Crystal record: ScVTe10 (Amm2)

The starting structure is that of ZrTe5 (Cmcm), with Zr replaced by equal parts of Sc and V in one ordered arrangement.

Structure relaxed by PBE+D3(BJ) in the program VASP.

Computing times, on virtual CPUs of a shared server
Method | k-points | One run
PBE+D3(BJ) (VASP) | 9×9×3 | 4.3 min on 16 CPUs
One run is the wall time to compute the 12-atom cell from scratch, at fixed geometry with those k-points, plus any analysis of its bands, orbitals and charges, which differs between methods.

The density of states is a broadened average over interpolated bands, and can be 20% or more from the value at the Fermi level itself. The spins were started parallel, and another order may lie lower.

Property | PBE+D3(BJ)
Formation energy (eV/atom) | −0.280
Spin moment per atom (μB) | 0.07
Volume per atom (Å³) | 30.93
Density of states within 0.4 eV of E_F (states/eV per atom) | 0.36

It has no band gap in PBE+D3(BJ), and the states at the Fermi level are mainly Te p and V d.

The crystal is orthorhombic (Amm2). Its primitive cell in fractional coordinates:
a, b, c = 3.863, 7.43, 13.392 Å; α, β, γ = 90°, 90°, 105.07°
Sc 0.3142 0.6284 0
V 0.6867 0.3735 0.5
Te 0.3317 0.6635 0.5
Te 0.6561 0.3123 0
Te 0.0777 0.1555 0.6011
Te 0.9373 0.8746 0.8973
Te 0.9373 0.8746 0.1027
Te 0.0777 0.1555 0.3989
Te 0.7887 0.5774 0.3214
Te 0.2019 0.4038 0.183
Te 0.2019 0.4038 0.817
Te 0.7887 0.5774 0.6786